Relaxed structures: Sr3GaNbO7

In Sr3GaNbO7, every Ga atom was replaced by Al, Sc or In. Each began in the structure of Sr3GaNbO7, and the atoms and the lattice relaxed within its symmetry.

Sr3ScNbO7 (I4mm), held on the lattice of Sr3GaNbO7, relaxed in PBEsol (Quantum ESPRESSO):
{"group": "I4mm", "cell": {"a": 3.923, "c": 20.865}, "sites": [["Nb", "2a", 0, 0, 0.9027], ["O", "2a", 0, 0, 0.2015], ["O", "2a", 0, 0, 0.8049], ["O", "2a", 0, 0, 0.9926], ["O", "4b", 0, 0.5, 0.0925], ["O", "4b", 0, 0.5, 0.3982], ["Sc", "2a", 0, 0, 0.1043], ["Sr", "2a", 0, 0, 0.3113], ["Sr", "2a", 0, 0, 0.5164], ["Sr", "2a", 0, 0, 0.6847]]}
